Relaxed structures: WMo2S3Se3

In WMo2S3Se3, one Se atom in 12 (site 2 of 3) was replaced by P, Te or Bi. All runs used one cell of 36 atoms, in which the atoms and the lattice relaxed.

WMo2S3Se3 (P3m1), relaxed in r2SCAN+D3(BJ)-ATM:
{"group": "P3m1", "cell": {"a": 3.237, "c": 19.26}, "sites": [["Mo", "1a", 0, 0, 0.3367], ["Mo", "1c", "2/3", "1/3", 0.9899], ["S", "1a", 0, 0, 0.5903], ["S", "1a", 0, 0, 0.75], ["S", "1b", "1/3", "2/3", 0.911], ["Se", "1b", "1/3", "2/3", 0.0777], ["Se", "1c", "2/3", "1/3", 0.2495], ["Se", "1c", "2/3", "1/3", 0.4239], ["W", "1b", "1/3", "2/3", 0.6701]]}

P substituting for Se (site 2 of 3) in WMo2S3Se3 (P3m1), 1 in 12, relaxed in r2SCAN+D3(BJ):
{"group": "P3m1", "cell": {"a": 6.475, "c": 18.734}, "sites": [["Mo", "1a", 0, 0, 0.9897], ["Mo", "1c", "2/3", "1/3", 0.3412], ["Mo", "3d", 0, 0.5, 0.9897], ["Mo", "3d", 0.1648, 0.3296, 0.3409], ["P", "1a", 0, 0, 0.4208], ["S", "1b", "1/3", "2/3", 0.9089], ["S", "1c", "2/3", "1/3", 0.5854], ["S", "1c", "2/3", "1/3", 0.7492], ["S", "3d", 0.1656, 0.3312, 0.585], ["S", "3d", 0.1671, 0.3341, 0.7489], ["S", "3d", 0.3333, 0.1667, 0.9089], ["Se", "1a", 0, 0, 0.2498], ["Se", "1b", "1/3", "2/3", 0.08], ["Se", "3d", 0.0012, 0.5006, 0.4298], ["Se", "3d", 0.3334, 0.1667, 0.0799], ["Se", "3d", 0.5011, 0.0022, 0.2515], ["W", "1b", "1/3", "2/3", 0.6664], ["W", "3d", 0.3332, 0.1666, 0.6671]]}

P substituting for Se (site 2 of 3) in WMo2S3Se3 (P3m1), 1 in 12, relaxed in rVV10:
{"group": "P3m1", "cell": {"a": 6.576, "c": 18.899}, "sites": [["Mo", "1a", 0, 0, 0.989], ["Mo", "1c", "2/3", "1/3", 0.3407], ["Mo", "3d", 0, 0.5, 0.9889], ["Mo", "3d", 0.1646, 0.3292, 0.3405], ["P", "1a", 0, 0, 0.4207], ["S", "1b", "1/3", "2/3", 0.9078], ["S", "1c", "2/3", "1/3", 0.5859], ["S", "1c", "2/3", "1/3", 0.7506], ["S", "3d", 0.1656, 0.3312, 0.5854], ["S", "3d", 0.1671, 0.3341, 0.7503], ["S", "3d", 0.3333, 0.1666, 0.9078], ["Se", "1a", 0, 0, 0.2483], ["Se", "1b", "1/3", "2/3", 0.0803], ["Se", "3d", 0.0012, 0.5006, 0.4304], ["Se", "3d", 0.3334, 0.1667, 0.0802], ["Se", "3d", 0.501, 0.002, 0.2501], ["W", "1b", "1/3", "2/3", 0.6673], ["W", "3d", 0.3332, 0.1666, 0.668]]}

P substituting for Se (site 2 of 3) in WMo2S3Se3 (P3m1), 1 in 12, relaxed in r2SCAN+D3(BJ)-ATM:
{"group": "P3m1", "cell": {"a": 6.484, "c": 18.939}, "sites": [["Mo", "1a", 0, 0, 0.9897], ["Mo", "1c", "2/3", "1/3", 0.3414], ["Mo", "3d", 0, 0.5, 0.9897], ["Mo", "3d", 0.1648, 0.3295, 0.341], ["P", "1a", 0, 0, 0.42], ["S", "1b", "1/3", "2/3", 0.9097], ["S", "1c", "2/3", "1/3", 0.5861], ["S", "1c", "2/3", "1/3", 0.7481], ["S", "3d", 0.1657, 0.3314, 0.5857], ["S", "3d", 0.167, 0.334, 0.7479], ["S", "3d", 0.3333, 0.1667, 0.9097], ["Se", "1a", 0, 0, 0.2509], ["Se", "1b", "1/3", "2/3", 0.079], ["Se", "3d", 0.0011, 0.5006, 0.4291], ["Se", "3d", 0.3334, 0.1667, 0.079], ["Se", "3d", 0.5011, 0.0022, 0.2526], ["W", "1b", "1/3", "2/3", 0.6663], ["W", "3d", 0.3332, 0.1666, 0.6669]]}

Te substituting for Se (site 2 of 3) in WMo2S3Se3 (P3m1), 1 in 12, relaxed in r2SCAN+D3(BJ):
{"group": "P3m1", "cell": {"a": 6.481, "c": 19.156}, "sites": [["Mo", "1a", 0, 0, 0.9897], ["Mo", "1c", "2/3", "1/3", 0.3336], ["Mo", "3d", 0.1682, 0.3365, 0.3333], ["Mo", "3d", 0.5, 0, 0.9898], ["S", "1b", "1/3", "2/3", 0.9106], ["S", "1c", "2/3", "1/3", 0.5918], ["S", "1c", "2/3", "1/3", 0.7524], ["S", "3d", 0.1663, 0.3326, 0.7527], ["S", "3d", 0.1675, 0.3349, 0.5923], ["S", "3d", 0.3334, 0.1667, 0.9106], ["Se", "1a", 0, 0, 0.2473], ["Se", "1b", "1/3", "2/3", 0.0779], ["Se", "3d", 0.3332, 0.1666, 0.0779], ["Se", "3d", 0.5001, 0.0003, 0.4212], ["Se", "3d", 0.5005, 0.001, 0.2457], ["Te", "1a", 0, 0, 0.433], ["W", "1b", "1/3", "2/3", 0.6729], ["W", "3d", 0.3334, 0.1667, 0.6722]]}

Te substituting for Se (site 2 of 3) in WMo2S3Se3 (P3m1), 1 in 12, relaxed in rVV10:
{"group": "P3m1", "cell": {"a": 6.584, "c": 19.262}, "sites": [["Mo", "1a", 0, 0, 0.989], ["Mo", "1c", "2/3", "1/3", 0.3339], ["Mo", "3d", 0.1682, 0.3364, 0.3336], ["Mo", "3d", 0.5, 0, 0.989], ["S", "1b", "1/3", "2/3", 0.9093], ["S", "1c", "2/3", "1/3", 0.5912], ["S", "1c", "2/3", "1/3", 0.7533], ["S", "3d", 0.1663, 0.3325, 0.7536], ["S", "3d", 0.1676, 0.3351, 0.5918], ["S", "3d", 0.3335, 0.1667, 0.9093], ["Se", "1a", 0, 0, 0.2464], ["Se", "1b", "1/3", "2/3", 0.0785], ["Se", "3d", 0.3332, 0.1666, 0.0785], ["Se", "3d", 0.5001, 0.0002, 0.4227], ["Se", "3d", 0.5005, 0.001, 0.2447], ["Te", "1a", 0, 0, 0.4346], ["W", "1b", "1/3", "2/3", 0.6732], ["W", "3d", 0.3334, 0.1667, 0.6724]]}

Te substituting for Se (site 2 of 3) in WMo2S3Se3 (P3m1), 1 in 12, relaxed in r2SCAN+D3(BJ)-ATM:
{"group": "P3m1", "cell": {"a": 6.49, "c": 19.386}, "sites": [["Mo", "1a", 0, 0, 0.9897], ["Mo", "1c", "2/3", "1/3", 0.3335], ["Mo", "3d", 0.1682, 0.3364, 0.3333], ["Mo", "3d", 0.5, 0, 0.9897], ["S", "1b", "1/3", "2/3", 0.9115], ["S", "1c", "2/3", "1/3", 0.5929], ["S", "1c", "2/3", "1/3", 0.7516], ["S", "3d", 0.1664, 0.3327, 0.7518], ["S", "3d", 0.1674, 0.3347, 0.5934], ["S", "3d", 0.3334, 0.1667, 0.9115], ["Se", "1a", 0, 0, 0.2483], ["Se", "1b", "1/3", "2/3", 0.0768], ["Se", "3d", 0.3332, 0.1666, 0.0768], ["Se", "3d", 0.5001, 0.0003, 0.4201], ["Se", "3d", 0.5005, 0.001, 0.2467], ["Te", "1a", 0, 0, 0.4319], ["W", "1b", "1/3", "2/3", 0.6729], ["W", "3d", 0.3334, 0.1667, 0.6723]]}

Bi substituting for Se (site 2 of 3) in WMo2S3Se3 (P3m1), 1 in 12, spin-polarized, relaxed in r2SCAN+D3(BJ):
{"group": "P3m1", "cell": {"a": 6.466, "c": 19.311}, "sites": [["Bi", "1a", 0, 0, 0.4429], ["Mo", "1a", 0, 0, 0.9894], ["Mo", "1c", "2/3", "1/3", 0.3314], ["Mo", "3d", 0, 0.5, 0.9895], ["Mo", "3d", 0.1652, 0.3304, 0.3303], ["S", "1b", "1/3", "2/3", 0.9108], ["S", "1c", "2/3", "1/3", 0.5939], ["S", "1c", "2/3", "1/3", 0.7536], ["S", "3d", 0.1661, 0.3322, 0.7541], ["S", "3d", 0.1678, 0.3357, 0.5948], ["S", "3d", 0.3335, 0.1667, 0.9108], ["Se", "1a", 0, 0, 0.2439], ["Se", "1b", "1/3", "2/3", 0.0771], ["Se", "3d", 0.0002, 0.5001, 0.244], ["Se", "3d", 0.3332, 0.1666, 0.077], ["Se", "3d", 0.5008, 0.0016, 0.4182], ["W", "1b", "1/3", "2/3", 0.6751], ["W", "3d", 0.3334, 0.1667, 0.674]]}

Bi substituting for Se (site 2 of 3) in WMo2S3Se3 (P3m1), 1 in 12, spin-polarized, relaxed in rVV10:
{"group": "P3m1", "cell": {"a": 6.568, "c": 19.436}, "sites": [["Bi", "1a", 0, 0, 0.4447], ["Mo", "1a", 0, 0, 0.9886], ["Mo", "1c", "2/3", "1/3", 0.3316], ["Mo", "3d", 0, 0.5, 0.9887], ["Mo", "3d", 0.1651, 0.3301, 0.3303], ["S", "1b", "1/3", "2/3", 0.9096], ["S", "1c", "2/3", "1/3", 0.5936], ["S", "1c", "2/3", "1/3", 0.7546], ["S", "3d", 0.1661, 0.3321, 0.7551], ["S", "3d", 0.1679, 0.3359, 0.5945], ["S", "3d", 0.3335, 0.1667, 0.9096], ["Se", "1a", 0, 0, 0.2428], ["Se", "1b", "1/3", "2/3", 0.0775], ["Se", "3d", 0.0002, 0.5001, 0.243], ["Se", "3d", 0.3332, 0.1666, 0.0775], ["Se", "3d", 0.5007, 0.0015, 0.4194], ["W", "1b", "1/3", "2/3", 0.6756], ["W", "3d", 0.3335, 0.1667, 0.6743]]}

Bi substituting for Se (site 2 of 3) in WMo2S3Se3 (P3m1), 1 in 12, spin-polarized, relaxed in r2SCAN+D3(BJ)-ATM:
{"group": "P3m1", "cell": {"a": 6.474, "c": 19.549}, "sites": [["Bi", "1a", 0, 0, 0.4417], ["Mo", "1a", 0, 0, 0.9894], ["Mo", "1c", "2/3", "1/3", 0.3313], ["Mo", "3d", 0, 0.5, 0.9894], ["Mo", "3d", 0.1652, 0.3303, 0.3302], ["S", "1b", "1/3", "2/3", 0.9117], ["S", "1c", "2/3", "1/3", 0.5952], ["S", "1c", "2/3", "1/3", 0.7529], ["S", "3d", 0.1662, 0.3324, 0.7533], ["S", "3d", 0.1677, 0.3353, 0.5959], ["S", "3d", 0.3334, 0.1667, 0.9117], ["Se", "1a", 0, 0, 0.2449], ["Se", "1b", "1/3", "2/3", 0.076], ["Se", "3d", 0.0002, 0.5001, 0.245], ["Se", "3d", 0.3333, 0.1666, 0.0759], ["Se", "3d", 0.5008, 0.0016, 0.417], ["W", "1b", "1/3", "2/3", 0.6752], ["W", "3d", 0.3334, 0.1667, 0.6742]]}
